Relaxed structures from a DFT study of Cu on In's site in In2O3 (Ia-3); S6-symmetric In site

They can include metastable forms, forms that only their symmetry keeps from distorting, and reference structures, such as a clean host or a free molecule. Many lattices were held, and may come from another functional.

A supercell with the defect (1 Cu, 31 In and 48 O atoms, charge +2), relaxed in r2SCAN:
80
Lattice="0 0 -10.1756 0 10.1756 0 10.1756 0 0" pbc="T T T"
In 7.657 2.178 -10.143
In 2.54 2.883 -10.138
O 8.912 8.905 -9.361
O 3.692 1.357 -9.224
O 6.537 3.745 -9.199
O 1.42 6.477 -9.208
O 9.361 1.263 -8.905
O 1.27 9.361 -8.912
O 6.477 0.967 -8.755
O 0.951 3.692 -8.819
O 8.82 6.14 -8.766
O 6.053 6.541 -8.848
O 4.035 8.766 -8.82
O 3.734 4.119 -8.744
In 5.106 2.562 -7.966
In 0.032 7.657 -7.997
In 7.998 10.143 -7.657
In 2.883 0.038 -7.635
In 2.209 5.105 -7.613
In 7.29 5.113 -7.63
In 0.037 2.54 -7.292
In 5.062 7.631 -7.29
O 1.357 0.951 -6.483
O 8.848 4.122 -6.541
O 3.742 6.068 -6.504
O 9.209 8.755 -6.477
O 6.431 9.199 -6.537
O 4.119 1.432 -6.441
O 6.068 3.671 -6.433
O 0.976 6.537 -6.43
O 8.766 1.355 -6.14
O 1.432 3.734 -6.056
O 6.504 6.434 -6.068
O 3.634 8.849 -6.053
In 0 0 -5.087
In 5.088 0 -5.087
In 2.562 2.209 -5.07
In 7.631 2.886 -5.113
In 0 5.088 -5.087
In 5.088 5.088 -5.087
In 2.545 7.29 -5.062
In 7.613 7.966 -5.105
O 6.541 1.327 -4.122
O 3.671 3.742 -4.107
O 8.744 6.441 -4.119
O 1.41 8.82 -4.035
O 0.967 1.421 -3.698
O 9.199 3.638 -3.744
O 6.433 4.107 -3.671
O 4.107 6.505 -3.742
O 6.056 8.744 -3.734
O 8.819 9.224 -3.692
O 3.745 0.976 -3.638
O 1.327 6.053 -3.634
In 5.113 2.545 -2.886
In 10.138 7.636 -2.883
In 7.966 5.07 -2.562
In 2.178 0.032 -2.518
In 2.886 5.062 -2.545
In 7.293 10.138 -2.54
In 10.143 2.518 -2.177
In 5.07 7.613 -2.209
O 6.14 1.41 -1.355
O 1.355 4.035 -1.409
O 6.441 6.056 -1.431
O 9.224 6.483 -1.356
O 3.698 9.209 -1.42
O 8.905 0.814 -1.263
O 4.122 3.634 -1.327
O 0.814 8.912 -1.27
O 8.755 3.698 -0.966
O 3.638 6.431 -0.976
O 6.483 8.819 -0.951
O 1.264 1.27 -0.814
Cu 0 0 0
In 5.088 0 0
In 0 5.088 0
In 5.088 5.088 0
In 7.636 7.293 -0.037
In 2.518 7.998 -0.032

A supercell with the defect (1 Cu, 63 In and 96 O atoms, charge +2), relaxed in r2SCAN:
160
Lattice="-10.1756 -10.1756 0 -10.1756 0 -10.1756 0 -10.1756 -10.1756" pbc="T T T"
O -11.441 -11.448 -19.534
O -14.281 -13.821 -19.02
O -16.618 -16.236 -18.921
In -13.061 -15.246 -17.81
In -12.35 -10.214 -17.831
In -15.271 -12.723 -17.462
In -10.14 -7.644 -17.469
O -16.61 -14.287 -16.686
O -11.142 -11.604 -16.662
O -13.909 -11.153 -16.704
O -8.823 -9.224 -16.69
O -16.237 -18.92 -16.618
O -14.287 -16.686 -16.609
O -11.589 -8.829 -16.314
O -18.92 -16.618 -16.237
O -13.842 -13.92 -16.239
In -12.723 -17.463 -15.27
In -15.266 -15.266 -15.265
In -12.728 -12.384 -15.268
In -10.171 -10.184 -15.268
In -17.811 -13.061 -15.245
In -7.621 -7.975 -15.249
O -13.821 -19.02 -14.28
O -16.686 -16.609 -14.287
O -11.6 -13.92 -14.297
O -8.755 -11.527 -14.293
O -13.825 -8.835 -14.31
O -11.153 -16.704 -13.909
O -16.239 -13.842 -13.92
O -14.297 -11.6 -13.919
O -11.524 -11.148 -13.869
O -9.206 -8.756 -13.929
O -11.145 -6.521 -13.93
O -13.92 -16.239 -13.842
O -19.02 -14.28 -13.82
O -8.835 -14.309 -13.826
O -6.421 -9.206 -13.83
In -15.246 -17.811 -13.06
In -10.176 -12.727 -13.062
In -17.463 -15.27 -12.722
In -12.384 -15.268 -12.727
In -13.062 -10.176 -12.727
In -7.974 -10.181 -12.717
In -2.883 -10.21 -12.708
In -12.376 -5.102 -12.73
In -15.269 -12.728 -12.384
In -5.102 -12.73 -12.377
In -10.171 -7.634 -12.378
In -10.212 -17.831 -12.349
O -8.828 -16.312 -11.59
O -13.919 -14.297 -11.6
O -16.664 -11.142 -11.604
O -6.423 -11.145 -11.595
O -11.52 -9.206 -11.607
O -8.825 -6.058 -11.596
O -11.148 -13.869 -11.524
O -9.206 -11.607 -11.52
O -14.293 -8.755 -11.527
O -4.038 -8.762 -11.523
O -6.043 -6.526 -11.516
O -11.129 -3.661 -11.528
O -11.444 -19.535 -11.441
O -19.535 -11.437 -11.445
O -16.703 -13.908 -11.152
O -11.603 -16.663 -11.142
O -6.521 -13.93 -11.145
O -13.869 -11.524 -11.147
O -3.662 -11.529 -11.128
O -8.745 -8.831 -11.145
O -11.595 -6.423 -11.145
In -10.183 -15.268 -10.171
In -12.727 -13.062 -10.176
In -7.634 -12.378 -10.171
In -17.831 -12.349 -10.213
In -15.268 -10.171 -10.184
In -10.176 -10.176 -10.176
In -5.083 -10.18 -10.167
In -12.717 -7.974 -10.181
In -7.625 -7.289 -10.175
In -10.168 -5.084 -10.18
In -5.088 -5.088 -10.176
In -12.708 -2.882 -10.209
In -7.643 -17.469 -10.142
In -2.52 -8.002 -10.139
O -8.756 -13.928 -9.206
O -11.607 -11.52 -9.206
O -16.689 -8.822 -9.223
O -6.482 -8.828 -9.204
O -13.83 -6.421 -9.206
O -3.648 -6.443 -9.199
O -8.748 -3.688 -9.21
O -0.816 -8.914 -8.906
O -8.907 -0.816 -8.91
O -9.222 -16.691 -8.823
O -11.527 -14.293 -8.755
O -14.309 -13.825 -8.835
O -16.313 -11.589 -8.829
O -6.058 -11.596 -8.824
O -13.929 -9.206 -8.756
O -11.145 -8.745 -8.831
O -9.204 -6.483 -8.827
O -6.432 -6.055 -8.751
O -11.524 -4.04 -8.761
O -8.831 -11.145 -8.744
O -3.688 -9.21 -8.748
In -10.18 -12.717 -7.974
In -15.249 -7.622 -7.975
In -5.083 -7.624 -7.967
In -10.139 -2.521 -8.002
In -7.976 -15.249 -7.621
In -12.377 -10.171 -7.634
In -7.289 -10.175 -7.625
In -17.469 -10.141 -7.644
In -7.967 -5.083 -7.624
In -2.889 -5.081 -7.63
In -10.175 -7.625 -7.289
In -5.105 -2.541 -7.291
O -13.93 -11.145 -6.521
O -8.827 -9.204 -6.482
O -1.331 -6.072 -6.531
O -11.516 -6.042 -6.525
O -6.432 -4.113 -6.51
O -9.207 -13.83 -6.421
O -11.145 -11.595 -6.423
O -6.055 -8.752 -6.432
O -4.112 -6.509 -6.432
O -9.199 -3.647 -6.443
O -11.596 -8.825 -6.058
O -8.751 -6.432 -6.054
O -3.665 -3.742 -6.064
O -6.53 -1.331 -6.071
O -6.526 -11.516 -6.041
In -12.73 -12.377 -5.102
In -10.18 -10.167 -5.083
In -5.088 -10.176 -5.088
In -7.624 -7.967 -5.083
In -2.54 -7.29 -5.106
In -10.176 -5.088 -5.088
In -5.085 -5.086 -5.086
In 0 -5.088 -5.088
In -7.629 -2.888 -5.081
In -5.088 0 -5.088
O -6.509 -6.431 -4.113
O -1.432 -3.733 -4.115
O -8.762 -11.522 -4.037
O -11.529 -11.127 -3.662
O -9.21 -8.747 -3.689
O -3.742 -6.064 -3.666
O -6.064 -3.666 -3.742
O -4.114 -1.432 -3.733
O -6.442 -9.198 -3.647
In -10.211 -12.707 -2.882
In -5.08 -7.629 -2.889
In -8.002 -10.137 -2.52
In -7.29 -5.105 -2.541
O -3.733 -4.115 -1.43
O -6.07 -6.531 -1.331
O -8.91 -8.903 -0.817
In -5.088 -5.088 0
Cu 0 0 0

A supercell with the defect (1 Cu, 31 In and 48 O atoms, charge +2), relaxed in HSE06:
80
Lattice="0 0 -10.1514 0 10.1514 0 10.1514 0 0" pbc="T T T"
In 7.632 2.172 -10.127
In 2.539 2.886 -10.105
O 8.898 8.9 -9.348
O 3.686 1.357 -9.201
O 6.522 3.735 -9.176
O 1.414 6.47 -9.184
O 9.348 1.253 -8.9
O 1.252 9.348 -8.898
O 0.95 3.686 -8.794
O 8.795 6.132 -8.753
O 6.039 6.526 -8.827
O 4.02 8.753 -8.795
O 6.47 0.967 -8.737
O 3.727 4.113 -8.72
In 0.024 7.632 -7.979
In 5.096 2.56 -7.947
In 2.886 0.046 -7.612
In 2.204 5.096 -7.592
In 7.271 5.102 -7.613
In 7.979 10.127 -7.632
In 0.046 2.539 -7.266
In 5.049 7.613 -7.271
O 1.357 0.95 -6.465
O 8.827 4.113 -6.526
O 3.732 6.058 -6.487
O 9.184 8.737 -6.47
O 6.416 9.176 -6.522
O 4.113 1.431 -6.425
O 6.058 3.664 -6.419
O 0.975 6.522 -6.416
O 8.753 1.356 -6.132
O 6.487 6.419 -6.058
O 1.431 3.727 -6.039
O 3.626 8.827 -6.039
In 0 0 -5.076
In 5.076 0 -5.076
In 2.56 2.204 -5.055
In 7.613 2.88 -5.102
In 0 5.076 -5.076
In 5.076 5.076 -5.076
In 7.592 7.947 -5.096
In 2.538 7.271 -5.049
O 6.526 1.324 -4.113
O 3.664 3.732 -4.094
O 8.72 6.425 -4.113
O 1.398 8.795 -4.02
O 0.967 1.414 -3.681
O 9.176 3.63 -3.735
O 6.419 4.094 -3.664
O 4.094 6.487 -3.732
O 6.039 8.72 -3.727
O 8.794 9.201 -3.686
O 3.735 0.975 -3.63
O 1.324 6.039 -3.626
In 5.102 2.538 -2.88
In 10.105 7.612 -2.886
In 7.948 5.055 -2.56
In 2.172 0.024 -2.52
In 2.88 5.049 -2.538
In 7.266 10.105 -2.539
In 10.127 2.52 -2.172
In 5.055 7.592 -2.204
O 6.132 1.398 -1.356
O 1.356 4.02 -1.398
O 6.425 6.039 -1.431
O 9.201 6.465 -1.357
O 3.681 9.184 -1.414
O 8.9 0.803 -1.253
O 4.113 3.625 -1.324
O 0.803 8.898 -1.252
O 8.737 3.681 -0.967
O 3.63 6.416 -0.975
O 6.465 8.794 -0.95
O 1.253 1.252 -0.803
Cu 0 0 0
In 5.076 0 0
In 0 5.076 0
In 5.076 5.076 0
In 7.612 7.266 -0.046
In 2.52 7.979 -0.024

A supercell with the defect (1 Cu, 31 In and 48 O atoms, charge +2), relaxed in PBEsol:
80
Lattice="0 0 -10.1698 0 10.1698 0 10.1698 0 0" pbc="T T T"
In 7.656 2.174 -10.135
In 2.537 2.88 -10.135
O 8.907 8.896 -9.349
O 3.691 1.356 -9.217
O 6.532 3.742 -9.192
O 1.42 6.469 -9.203
O 9.349 1.262 -8.896
O 1.273 9.349 -8.907
O 0.953 3.691 -8.814
O 8.817 6.136 -8.761
O 6.052 6.534 -8.843
O 4.033 8.761 -8.817
O 6.469 0.967 -8.749
O 3.732 4.115 -8.741
In 5.102 2.56 -7.963
In 0.035 7.656 -7.996
In 7.996 10.135 -7.656
In 2.88 0.035 -7.633
In 2.206 5.102 -7.61
In 7.285 5.11 -7.626
In 0.035 2.537 -7.289
In 5.06 7.626 -7.285
O 1.356 0.953 -6.479
O 8.843 4.118 -6.534
O 3.74 6.066 -6.499
O 9.203 8.749 -6.469
O 6.428 9.192 -6.532
O 4.115 1.428 -6.438
O 6.066 3.671 -6.43
O 0.977 6.532 -6.428
O 8.761 1.353 -6.136
O 1.429 3.732 -6.055
O 6.499 6.43 -6.066
O 3.635 8.843 -6.052
In 0 0 -5.085
In 5.085 0 -5.085
In 2.56 2.206 -5.068
In 7.626 2.885 -5.11
In 0 5.085 -5.085
In 5.085 5.085 -5.085
In 2.544 7.285 -5.06
In 7.61 7.964 -5.102
O 6.534 1.327 -4.118
O 3.671 3.74 -4.104
O 8.741 6.438 -4.115
O 1.409 8.817 -4.033
O 0.967 1.42 -3.701
O 9.193 3.638 -3.742
O 6.43 4.104 -3.671
O 4.104 6.499 -3.74
O 6.055 8.741 -3.732
O 8.814 9.217 -3.691
O 3.742 0.977 -3.638
O 1.327 6.052 -3.635
In 5.11 2.544 -2.885
In 10.135 7.633 -2.88
In 7.964 5.068 -2.56
In 2.174 0.035 -2.514
In 2.885 5.06 -2.544
In 7.289 10.134 -2.537
In 10.135 2.514 -2.174
In 5.068 7.61 -2.206
O 6.136 1.409 -1.353
O 1.353 4.033 -1.409
O 6.438 6.055 -1.429
O 9.217 6.479 -1.356
O 3.701 9.203 -1.42
O 8.896 0.82 -1.262
O 4.118 3.635 -1.327
O 0.82 8.907 -1.273
O 8.749 3.701 -0.967
O 3.638 6.428 -0.977
O 6.479 8.814 -0.953
O 1.262 1.273 -0.82
Cu 0 0 0
In 5.085 0 0
In 0 5.085 0
In 5.085 5.085 0
In 7.633 7.289 -0.035
In 2.514 7.996 -0.035
